Relaxed structures: Ga4B3P7

One point defect at a time was put into Ga4B3P7: P vacancy (site 2 of 7); P vacancy (site 5 of 7); P vacancy (site 6 of 7). The perfect cell has 42 atoms. Its lattice was held, and the atoms relaxed.

Ga4B3P7 (Cm), relaxed in r2SCAN:
{"group": "Cm", "cell": {"a": 15.748, "b": 3.548, "c": 8.781, "beta": 112.44}, "sites": [["B", "2a", 0.1538, 0, 0.4195], ["B", "2a", 0.2197, 0.5, 0.1631], ["B", "2a", 0.3457, 0.5, 0.5595], ["Ga", "2a", 0.0067, 0, 0.9968], ["Ga", "2a", 0.0673, 0.5, 0.7023], ["Ga", "2a", 0.2788, 0, 0.8543], ["Ga", "2a", 0.4332, 0, 0.3018], ["P", "2a", 0.0938, 0.5, 0.4562], ["P", "2a", 0.1581, 0, 0.195], ["P", "2a", 0.2084, 0.5, 0.9271], ["P", "2a", 0.2817, 0, 0.5865], ["P", "2a", 0.3473, 0.5, 0.335], ["P", "2a", 0.4282, 0, 0.0383], ["P", "2a", 0.4772, 0.5, 0.7146]]}

Ga4B3P7 (Cm), relaxed in PBEsol:
{"group": "Cm", "cell": {"a": 15.692, "b": 3.529, "c": 8.745, "beta": 112.44}, "sites": [["B", "2a", 0.1537, 0, 0.4191], ["B", "2a", 0.2198, 0.5, 0.1639], ["B", "2a", 0.3449, 0.5, 0.5596], ["Ga", "2a", 0.0075, 0, 0.9963], ["Ga", "2a", 0.0672, 0.5, 0.7016], ["Ga", "2a", 0.2783, 0, 0.8535], ["Ga", "2a", 0.4339, 0, 0.3035], ["P", "2a", 0.095, 0.5, 0.4559], ["P", "2a", 0.1589, 0, 0.1954], ["P", "2a", 0.208, 0.5, 0.9284], ["P", "2a", 0.2815, 0, 0.5858], ["P", "2a", 0.347, 0.5, 0.3357], ["P", "2a", 0.4282, 0, 0.0385], ["P", "2a", 0.4761, 0.5, 0.7129]]}

Ga4B3P7 (Cm), relaxed in r2SCAN+D3(BJ):
{"group": "Cm", "cell": {"a": 15.691, "b": 3.529, "c": 8.74, "beta": 112.43}, "sites": [["B", "2a", 0.1536, 0, 0.4195], ["B", "2a", 0.2197, 0.5, 0.1632], ["B", "2a", 0.3455, 0.5, 0.5597], ["Ga", "2a", 0.007, 0, 0.9967], ["Ga", "2a", 0.0674, 0.5, 0.7022], ["Ga", "2a", 0.2788, 0, 0.854], ["Ga", "2a", 0.4334, 0, 0.3022], ["P", "2a", 0.0939, 0.5, 0.4561], ["P", "2a", 0.1582, 0, 0.1949], ["P", "2a", 0.2083, 0.5, 0.9272], ["P", "2a", 0.2816, 0, 0.5865], ["P", "2a", 0.3473, 0.5, 0.3351], ["P", "2a", 0.4282, 0, 0.0383], ["P", "2a", 0.477, 0.5, 0.7143]]}

A neutral P vacancy (site 2 of 7) in Ga4B3P7 (Cm), 42-atom cell, spin-polarized, relaxed in r2SCAN:
41
Lattice="3.3338 0 -8.123 -7.8738 -5.3218 0.0178 -7.8738 5.3218 0.0178" pbc="T T T"
P -5.801 -3.548 -7.783
P -5.798 0.049 -7.754
P -5.798 3.498 -7.754
B -9.82 1.774 -7.054
B -9.45 -1.749 -6.764
B -1.576 -0.025 -6.782
P -2.696 -1.788 -6.523
P -10.57 0.014 -6.506
P -2.639 1.774 -6.502
Ga -6.631 -3.548 -5.653
Ga -6.642 0.462 -5.617
Ga -6.642 3.086 -5.617
P -8 -1.602 -5.377
P -0.127 -0.172 -5.395
B -3.519 -1.787 -4.704
B -11.393 0.014 -4.686
B -3.467 1.774 -4.685
P -4.589 -3.548 -4.435
P -4.561 0.019 -4.431
P -4.561 3.528 -4.431
B -8.804 -1.737 -3.561
B -0.93 -0.037 -3.578
P -2.004 1.774 -3.366
P -2.062 -1.795 -3.34
P -9.936 0.021 -3.322
B -8.974 1.774 -3.244
Ga -5.841 -3.548 -2.464
Ga -5.793 0.001 -2.43
Ga -5.793 3.547 -2.43
P -7.269 -1.756 -2.283
P 0.604 -0.018 -2.301
P -7.273 1.774 -2.337
Ga -2.983 -1.756 -1.159
Ga -2.972 1.774 -1.195
Ga -10.856 -0.018 -1.142
P -12.211 -1.783 -0.566
P -4.337 0.009 -0.583
P -12.236 1.774 -0.621
Ga -7.803 -1.751 0.005
Ga -15.676 -0.023 0.023
Ga -7.693 1.774 -0.027

A neutral P vacancy (site 2 of 7) in Ga4B3P7 (Cm), 42-atom cell, spin-polarized, relaxed in PBEsol:
41
Lattice="3.3206 0 -8.09 -7.846 -5.2942 0.0164 -7.846 5.2942 0.0164" pbc="T T T"
P -5.78 -3.529 -7.752
P -5.787 0.052 -7.709
P -5.787 3.478 -7.709
B -9.758 1.765 -6.999
B -9.419 -1.74 -6.731
B -1.573 -0.025 -6.748
P -2.674 -1.774 -6.495
P -10.52 0.009 -6.478
P -2.616 1.765 -6.477
Ga -6.603 -3.529 -5.621
Ga -6.646 0.464 -5.573
Ga -6.646 3.065 -5.573
P -7.977 -1.595 -5.351
P -0.131 -0.17 -5.367
B -3.508 -1.773 -4.694
B -11.354 0.008 -4.678
B -3.46 1.765 -4.677
P -4.554 -3.529 -4.426
P -4.536 0.021 -4.426
P -4.536 3.509 -4.426
B -0.94 -0.031 -3.564
B -8.786 -1.734 -3.548
P -2 1.765 -3.363
P -2.054 -1.78 -3.343
P -9.9 0.015 -3.327
B -8.951 1.765 -3.242
Ga -5.817 -3.529 -2.461
Ga -5.768 -0.005 -2.427
Ga -5.768 3.534 -2.427
P -7.257 -1.747 -2.282
P 0.589 -0.018 -2.299
P -7.254 1.765 -2.35
Ga -2.971 -1.754 -1.16
Ga -2.964 1.765 -1.199
Ga -10.817 -0.01 -1.143
P -12.174 -1.773 -0.558
P -4.328 0.008 -0.574
P -12.203 1.765 -0.615
Ga -7.759 -1.738 0.011
Ga -15.605 -0.027 0.027
Ga -7.658 1.765 -0.028

A neutral P vacancy (site 2 of 7) in Ga4B3P7 (Cm), 42-atom cell, spin-polarized, relaxed in r2SCAN+D3(BJ):
41
Lattice="3.319 0 -8.0858 -7.8456 -5.2928 0.0149 -7.8456 5.2928 0.0149" pbc="T T T"
P -5.783 -3.529 -7.749
P -5.782 0.049 -7.716
P -5.782 3.48 -7.716
B -9.776 1.764 -7.017
B -1.573 -0.024 -6.751
B -9.419 -1.74 -6.736
P -2.685 -1.776 -6.494
P -10.531 0.012 -6.479
P -2.63 1.764 -6.476
Ga -6.607 -3.529 -5.627
Ga -6.632 0.463 -5.589
Ga -6.632 3.066 -5.589
P -7.973 -1.593 -5.355
P -0.127 -0.171 -5.37
B -3.511 -1.775 -4.685
B -11.357 0.011 -4.67
B -3.46 1.764 -4.668
P -4.572 -3.529 -4.417
P -4.549 0.02 -4.417
P -4.549 3.509 -4.417
B -0.931 -0.035 -3.562
B -8.777 -1.73 -3.547
P -2 1.764 -3.353
P -2.057 -1.783 -3.329
P -9.902 0.018 -3.314
B -8.943 1.764 -3.245
Ga -5.817 -3.529 -2.453
Ga -5.772 0 -2.422
Ga -5.772 3.528 -2.422
P -7.246 -1.746 -2.275
P 0.599 -0.018 -2.29
P -7.249 1.764 -2.335
Ga -2.968 -1.745 -1.158
Ga -2.96 1.764 -1.193
Ga -10.814 -0.019 -1.143
P -12.168 -1.773 -0.568
P -4.323 0.009 -0.583
P -12.188 1.764 -0.62
Ga -7.769 -1.74 0.005
Ga -15.615 -0.024 0.02
Ga -7.663 1.764 -0.031

A neutral P vacancy (site 5 of 7) in Ga4B3P7 (Cm), 42-atom cell, spin-polarized, relaxed in r2SCAN:
41
Lattice="3.3338 0 -8.123 -7.8738 -5.3218 0.0178 -7.8738 5.3218 0.0178" pbc="T T T"
Ga -4.434 1.774 -8.091
P -5.8 -3.548 -7.795
P -5.896 0.047 -7.846
P -5.896 3.501 -7.846
B -9.487 -1.746 -6.784
B -1.613 -0.028 -6.802
P -2.698 -1.784 -6.542
P -10.572 0.01 -6.524
B -9.587 1.774 -6.539
P -2.675 1.774 -6.542
Ga -6.614 -3.548 -5.657
Ga -6.599 0.019 -5.666
Ga -6.599 3.529 -5.666
P -8.056 -1.761 -5.374
P -0.182 -0.013 -5.392
P -8.076 1.774 -5.334
B -3.495 -1.761 -4.719
B -11.369 -0.013 -4.701
B -3.494 1.774 -4.709
P -4.549 -3.548 -4.482
P -4.573 0.011 -4.416
P -4.573 3.537 -4.416
B -0.93 0.025 -3.553
B -8.804 -1.799 -3.535
B -8.816 1.774 -3.516
P -2.049 -1.788 -3.337
P -9.923 0.014 -3.319
P -2.039 1.774 -3.344
Ga -5.624 -3.548 -2.432
Ga -5.809 0.018 -2.403
Ga -5.809 3.53 -2.403
P -7.204 -1.804 -2.281
P 0.67 0.03 -2.299
P -7.279 1.774 -2.251
Ga -3.157 -2.112 -1.225
Ga -11.031 0.338 -1.208
Ga -2.997 1.774 -1.176
P -12.195 -1.663 -0.575
P -4.321 -0.111 -0.593
Ga -7.796 -1.743 -0.02
Ga -15.669 -0.031 -0.002

A neutral P vacancy (site 5 of 7) in Ga4B3P7 (Cm), 42-atom cell, spin-polarized, relaxed in PBEsol:
41
Lattice="3.3206 0 -8.09 -7.846 -5.2942 0.0164 -7.846 5.2942 0.0164" pbc="T T T"
Ga -4.412 1.765 -8.06
P -5.784 -3.529 -7.755
P -5.883 0.043 -7.822
P -5.883 3.487 -7.822
B -9.454 -1.74 -6.755
B -1.608 -0.025 -6.771
P -2.673 -1.778 -6.523
P -10.519 0.013 -6.507
B -9.551 1.765 -6.508
P -2.654 1.765 -6.515
Ga -6.593 -3.529 -5.611
Ga -6.564 0.013 -5.636
Ga -6.564 3.516 -5.636
P -0.193 -0.016 -5.361
P -8.039 -1.749 -5.345
P -8.046 1.765 -5.313
B -3.479 -1.763 -4.704
B -11.325 -0.002 -4.688
B -3.48 1.765 -4.696
P -4.514 -3.529 -4.473
P -4.534 0.008 -4.405
P -4.534 3.522 -4.405
B -8.79 -1.785 -3.516
B -0.944 0.02 -3.532
B -8.805 1.765 -3.5
P -2.046 -1.784 -3.322
P -9.892 0.019 -3.306
P -2.034 1.765 -3.335
Ga -5.585 -3.529 -2.409
Ga -5.789 0.015 -2.402
Ga -5.789 3.515 -2.402
P -7.189 -1.802 -2.294
P 0.657 0.037 -2.31
P -7.264 1.765 -2.256
Ga -3.175 -2.131 -1.21
Ga -11.021 0.366 -1.193
Ga -2.991 1.765 -1.176
P -12.158 -1.649 -0.566
P -4.312 -0.116 -0.583
Ga -7.758 -1.734 -0.031
Ga -15.604 -0.031 -0.015

A neutral P vacancy (site 5 of 7) in Ga4B3P7 (Cm), 42-atom cell, spin-polarized, relaxed in r2SCAN+D3(BJ):
41
Lattice="3.319 0 -8.0858 -7.8456 -5.2928 0.0149 -7.8456 5.2928 0.0149" pbc="T T T"
Ga -4.42 1.764 -8.057
P -5.782 -3.529 -7.76
P -5.884 0.046 -7.817
P -5.884 3.482 -7.817
B -9.456 -1.738 -6.758
B -1.61 -0.026 -6.773
P -2.688 -1.773 -6.517
P -10.533 0.009 -6.502
B -9.548 1.764 -6.526
P -2.667 1.764 -6.515
Ga -6.59 -3.529 -5.628
Ga -6.574 0.018 -5.641
Ga -6.574 3.51 -5.641
P -8.03 -1.752 -5.351
P -0.185 -0.013 -5.366
P -8.048 1.764 -5.314
B -3.484 -1.751 -4.701
B -11.33 -0.013 -4.686
B -3.484 1.764 -4.691
P -4.532 -3.529 -4.462
P -4.556 0.01 -4.401
P -4.556 3.518 -4.401
B -8.776 -1.789 -3.518
B -0.931 0.024 -3.533
B -8.79 1.764 -3.503
P -2.045 -1.778 -3.319
P -9.891 0.014 -3.304
P -2.034 1.764 -3.328
Ga -5.592 -3.529 -2.412
Ga -5.788 0.019 -2.396
Ga -5.788 3.51 -2.396
P -7.177 -1.797 -2.275
P 0.669 0.033 -2.29
P -7.257 1.764 -2.246
Ga -3.159 -2.11 -1.219
Ga -11.005 0.346 -1.204
Ga -2.986 1.764 -1.173
P -12.152 -1.653 -0.578
P -4.306 -0.111 -0.592
Ga -7.765 -1.732 -0.023
Ga -15.61 -0.032 -0.009

A neutral P vacancy (site 6 of 7) in Ga4B3P7 (Cm), 42-atom cell, spin-polarized, relaxed in r2SCAN:
41
Lattice="3.3338 0 -8.123 -7.8738 -5.3218 0.0178 -7.8738 5.3218 0.0178" pbc="T T T"
P -5.74 0.065 -7.863
P -5.74 3.482 -7.863
P -5.754 -3.548 -7.79
B -1.592 0 -6.767
B -9.533 1.774 -6.77
B -9.466 -1.774 -6.75
P -2.72 -1.747 -6.51
P -10.594 -0.027 -6.492
P -2.648 1.774 -6.505
Ga -6.591 -3.548 -5.655
Ga -6.573 0.055 -5.684
Ga -6.573 3.493 -5.684
P -8.023 -1.749 -5.383
P -0.149 -0.024 -5.401
P -8.098 1.774 -5.382
B -3.564 -1.752 -4.679
B -11.438 -0.022 -4.662
B -3.516 1.774 -4.69
P -4.602 -3.548 -4.397
P -4.627 0.08 -4.35
P -4.627 3.468 -4.35
B -9.069 1.774 -3.715
B -8.808 -1.727 -3.553
B -0.934 -0.047 -3.571
P -2.087 -1.795 -3.363
P -9.96 0.021 -3.346
P -2.019 1.774 -3.346
Ga -5.85 -3.548 -2.41
P -7.246 -1.632 -2.307
P 0.628 -0.142 -2.325
Ga -5.907 0.36 -2.275
Ga -5.907 3.187 -2.275
Ga -3.01 -1.794 -1.186
Ga -10.884 0.02 -1.169
Ga -2.956 1.774 -1.155
P -4.321 0.001 -0.557
P -12.263 1.774 -0.564
P -12.195 -1.775 -0.539
Ga -7.576 1.774 -0.123
Ga -7.748 -1.754 -0.021
Ga -15.622 -0.02 -0.003

A neutral P vacancy (site 6 of 7) in Ga4B3P7 (Cm), 42-atom cell, spin-polarized, relaxed in PBEsol:
41
Lattice="3.3206 0 -8.09 -7.846 -5.2942 0.0164 -7.846 5.2942 0.0164" pbc="T T T"
P -5.741 -3.529 -7.762
P -5.719 0.069 -7.836
P -5.719 3.46 -7.836
B -9.437 -1.766 -6.719
B -1.591 0.001 -6.735
B -9.507 1.765 -6.73
P -2.7 -1.739 -6.475
P -10.546 -0.025 -6.459
P -2.634 1.765 -6.48
Ga -6.538 0.054 -5.655
Ga -6.538 3.476 -5.655
Ga -6.561 -3.529 -5.619
P -8 -1.74 -5.357
P -0.154 -0.025 -5.374
P -8.068 1.765 -5.35
B -3.549 -1.748 -4.662
B -3.503 1.765 -4.676
B -11.395 -0.016 -4.645
P -4.56 -3.529 -4.38
P -4.591 0.075 -4.328
P -4.591 3.454 -4.328
B -9.049 1.765 -3.701
B -0.943 -0.042 -3.555
B -8.789 -1.723 -3.539
P -2.073 -1.783 -3.348
P -9.919 0.019 -3.332
P -2.01 1.765 -3.341
Ga -5.829 -3.529 -2.407
P -7.226 -1.619 -2.315
P 0.62 -0.146 -2.332
Ga -5.907 0.382 -2.28
Ga -5.907 3.147 -2.28
Ga -3.009 -1.782 -1.183
Ga -10.855 0.018 -1.167
Ga -2.96 1.765 -1.161
P -12.175 -1.765 -0.534
P -4.329 0.001 -0.55
P -12.233 1.765 -0.549
Ga -7.529 1.765 -0.16
Ga -7.706 -1.746 -0.026
Ga -15.552 -0.018 -0.01

A neutral P vacancy (site 6 of 7) in Ga4B3P7 (Cm), 42-atom cell, spin-polarized, relaxed in r2SCAN+D3(BJ):
41
Lattice="3.319 0 -8.0858 -7.8456 -5.2928 0.0149 -7.8456 5.2928 0.0149" pbc="T T T"
P -5.739 -3.529 -7.758
P -5.719 0.067 -7.835
P -5.719 3.462 -7.835
B -9.435 -1.765 -6.723
B -1.59 0 -6.737
B -9.503 1.764 -6.736
P -2.712 -1.737 -6.479
P -10.557 -0.027 -6.464
P -2.641 1.764 -6.481
Ga -6.547 0.056 -5.664
Ga -6.547 3.473 -5.664
Ga -6.566 -3.529 -5.627
P -7.995 -1.739 -5.362
P -0.149 -0.025 -5.377
P -8.067 1.764 -5.355
B -3.555 -1.741 -4.657
B -3.507 1.764 -4.672
B -11.401 -0.023 -4.642
P -4.584 -3.529 -4.377
P -4.613 0.079 -4.33
P -4.613 3.45 -4.33
B -9.029 1.764 -3.688
B -0.936 -0.046 -3.554
B -8.782 -1.719 -3.539
P -2.079 -1.784 -3.347
P -9.925 0.019 -3.332
P -2.013 1.764 -3.334
Ga -5.829 -3.529 -2.4
P -7.222 -1.622 -2.304
P 0.624 -0.143 -2.318
Ga -5.896 0.366 -2.268
Ga -5.896 3.162 -2.268
Ga -3.001 -1.784 -1.184
Ga -10.847 0.02 -1.169
Ga -2.948 1.764 -1.155
P -4.311 0 -0.558
P -12.223 1.764 -0.561
P -12.157 -1.765 -0.543
Ga -7.54 1.764 -0.143
Ga -7.714 -1.746 -0.024
Ga -15.559 -0.018 -0.009
